Computed properties of Zr2Pt2SiGe (Pmn21)

This crystal was built from ZrPtSi (Pnma) by replacing 50% of the Si by Ge in an ordered pattern.

Method
VASP relaxed the cell in r2SCAN, with PBE PAW potentials (Si, Ge_d, Zr_sv, Pt), a 500 eV cutoff, Gaussian smearing of 0.1 eV. A copy was also relaxed with the machine-learned potential PET-OMat-S.

Computing times, on virtual CPUs of a shared Intel Xeon server
Method | k-points | One run
r2SCAN (VASP) | 5×8×4 | not given
r2SCAN (GPAW) | 5×8×4 | 7.1 min on 8 CPUs
rSCAN (GPAW) | 5×8×4 | 15 min on 8 CPUs
MGGAC (VASP) | 5×8×4 | not given
HSE06 (VASP) | 3×5×3 | not given
PET-OMat-S | n/a | under 1 s on 1 CPU
One run is the wall time to compute the 12-atom cell from scratch, at fixed geometry with those k-points, plus any analysis of its bands, orbitals and charges, which differs between methods.

Structure
data_Zr2Pt2SiGe
_symmetry_space_group_name_H-M 'Pmn21'
_symmetry_Int_Tables_number 31
_cell_length_a 3.947
_cell_length_b 6.677
_cell_length_c 7.628
_cell_angle_alpha 90
_cell_angle_beta 90
_cell_angle_gamma 90
loop_
_atom_site_label
_atom_site_fract_x
_atom_site_fract_y
_atom_site_fract_z
Ge1 0 0.008 0.1216
Si1 0 0.5106 0.3786
Zr1 0 0.7733 0.8193
Zr2 0 0.2775 0.6801
Pt1 0 0.8829 0.4358
Pt2 0 0.4061 0.0645

Properties
Formation energy (eV/atom): r2SCAN gives −1.161, PET-OMat-S gives −1.083
Volume per atom (Å³): r2SCAN gives 16.75, PET-OMat-S gives 16.97
Bulk modulus (GPa): PET-OMat-S gives 172

It has no band gap in r2SCAN.

Stability
At 0 K, PET-OMat-S finds no imaginary vibration in a supercell of 48 atoms.